Relaxed structures from a DFT study of interstitial H in Si (Fd-3m)

They can include metastable forms and reference structures, such as a clean host or a free molecule. Learned potentials proposed many of the starting structures, and made any amorphous part.

A periodic cell (HSi54, charge -1), relaxed in DD-RSH-CAM:
55
Lattice="8.1665 -8.1665 0 8.1665 0 8.1665 0 -8.1665 8.1665" pbc="T T T"
Si 7.306 -6.303 1.827
Si 4.764 -3.342 2.062
Si 2.101 -0.678 2.062
Si 8.871 -10.192 3.42
Si 6.108 -7.501 3.442
Si 3.416 -4.736 3.42
Si 10.178 -6.096 4.74
Si 7.511 -3.428 4.737
Si 7.502 -8.83 4.774
Si 4.778 -6.107 4.772
Si 2.056 -3.385 4.792
Si 4.794 -0.646 4.799
Si 6.127 -10.196 6.116
Si 3.409 -7.479 6.116
Si 8.866 -7.474 6.142
Si 6.133 -4.74 6.138
Si 8.853 -12.92 6.154
Si 11.59 -10.184 6.157
Si 7.481 -11.537 7.488
Si 4.776 -8.83 7.481
Si 10.224 -8.825 7.516
Si 2.068 -6.125 7.49
Si 7.495 -6.11 7.49
Si 12.948 -6.106 7.514
Si 4.782 -3.385 7.515
Si 10.215 -3.39 7.476
Si 7.501 -0.655 7.514
H 14.602 -7.178 8.796
Si 8.929 -15.692 8.856
Si 11.567 -12.914 8.871
Si 6.082 -12.848 8.855
Si 3.416 -10.193 8.851
Si 8.86 -10.206 8.871
Si 14.309 -10.182 8.879
Si 6.135 -7.472 8.863
Si 11.591 -7.465 8.883
Si 8.86 -4.747 8.86
Si 10.152 -11.622 10.248
Si 12.917 -8.859 10.242
Si 7.496 -8.835 10.222
Si 4.771 -6.111 10.222
Si 10.219 -6.105 10.222
Si 7.502 -3.388 10.22
Si 8.713 -13.058 11.491
Si 11.588 -15.632 11.611
Si 14.301 -12.914 11.59
Si 6.14 -10.185 11.609
Si 11.542 -10.231 11.572
Si 8.859 -7.473 11.592
Si 12.914 -11.57 12.941
Si 10.202 -8.86 12.941
Si 7.493 -6.113 12.945
Si 14.314 -15.624 14.343
Si 11.552 -12.943 14.304
Si 8.827 -10.222 14.303

A periodic cell (HSi54, net moment 1 μB), relaxed in HSE06:
55
Lattice="8.1665 -8.1665 0 8.1665 0 8.1665 0 -8.1665 8.1665" pbc="T T T"
H 6.783 -5.493 1.332
Si 2.057 -0.697 2.038
Si 4.714 -3.358 2.057
Si 7.735 -6.381 2.261
Si 8.849 -10.211 3.405
Si 6.105 -7.536 3.45
Si 3.398 -4.771 3.409
Si 7.487 -8.863 4.773
Si 4.765 -6.125 4.76
Si 10.21 -6.128 4.761
Si 2.041 -3.405 4.761
Si 7.482 -3.404 4.755
Si 4.765 -0.675 4.759
Si 8.85 -12.939 6.13
Si 6.125 -10.205 6.119
Si 11.574 -10.211 6.126
Si 3.406 -7.492 6.128
Si 8.844 -7.485 6.128
Si 6.127 -4.768 6.123
Si 7.51 -11.531 7.441
Si 12.875 -6.14 7.432
Si 4.765 -8.853 7.484
Si 10.209 -8.846 7.476
Si 2.05 -6.126 7.482
Si 7.487 -6.126 7.485
Si 4.768 -3.408 7.479
Si 10.211 -3.406 7.481
Si 7.484 -0.686 7.481
Si 5.869 -12.683 8.616
Si 8.906 -15.711 8.834
Si 3.396 -10.208 8.848
Si 14.291 -10.212 8.85
Si 6.124 -7.489 8.849
Si 8.848 -4.764 8.849
Si 11.572 -12.932 8.85
Si 8.849 -10.204 8.851
Si 11.567 -7.488 8.851
Si 10.212 -11.567 10.197
Si 12.929 -8.851 10.2
Si 7.487 -8.846 10.205
Si 4.764 -6.129 10.203
Si 10.208 -6.126 10.203
Si 7.49 -3.404 10.203
Si 11.565 -15.653 11.569
Si 8.887 -12.912 11.603
Si 14.291 -12.932 11.566
Si 6.127 -10.204 11.573
Si 11.571 -10.212 11.574
Si 8.844 -7.483 11.575
Si 12.933 -11.575 12.923
Si 10.206 -8.847 12.926
Si 7.483 -6.123 12.929
Si 14.294 -15.651 14.298
Si 11.549 -12.932 14.274
Si 8.846 -10.214 14.293

A periodic cell (HSi54, net moment 1 μB), relaxed in DD-RSH-CAM:
55
Lattice="8.1665 -8.1665 0 8.1665 0 8.1665 0 -8.1665 8.1665" pbc="T T T"
H 6.781 -5.497 1.33
Si 2.057 -0.697 2.039
Si 4.715 -3.359 2.058
Si 7.732 -6.379 2.26
Si 8.849 -10.21 3.406
Si 3.397 -4.772 3.409
Si 6.101 -7.536 3.452
Si 7.488 -8.862 4.773
Si 4.763 -6.125 4.761
Si 10.209 -6.128 4.76
Si 2.041 -3.404 4.76
Si 7.482 -3.403 4.756
Si 4.764 -0.675 4.758
Si 8.852 -12.94 6.129
Si 6.124 -10.206 6.119
Si 11.574 -10.211 6.125
Si 3.406 -7.492 6.13
Si 8.844 -7.485 6.13
Si 6.127 -4.768 6.124
Si 7.514 -11.531 7.44
Si 12.876 -6.143 7.431
Si 4.765 -8.853 7.484
Si 10.209 -8.846 7.475
Si 2.051 -6.125 7.481
Si 7.487 -6.126 7.485
Si 4.768 -3.407 7.479
Si 10.211 -3.406 7.48
Si 7.484 -0.686 7.481
Si 5.872 -12.686 8.617
Si 8.905 -15.71 8.833
Si 3.397 -10.208 8.848
Si 14.291 -10.212 8.85
Si 6.124 -7.489 8.849
Si 8.849 -4.764 8.849
Si 11.572 -12.932 8.85
Si 8.85 -10.204 8.851
Si 11.566 -7.489 8.852
Si 10.212 -11.565 10.197
Si 12.928 -8.852 10.199
Si 7.488 -8.846 10.205
Si 4.764 -6.129 10.203
Si 10.208 -6.127 10.203
Si 7.49 -3.404 10.203
Si 11.565 -15.653 11.569
Si 8.886 -12.908 11.604
Si 14.291 -12.932 11.566
Si 6.127 -10.204 11.574
Si 11.571 -10.211 11.575
Si 8.845 -7.483 11.576
Si 12.933 -11.575 12.921
Si 10.206 -8.847 12.926
Si 7.483 -6.123 12.929
Si 14.295 -15.652 14.297
Si 11.55 -12.931 14.274
Si 8.847 -10.213 14.294
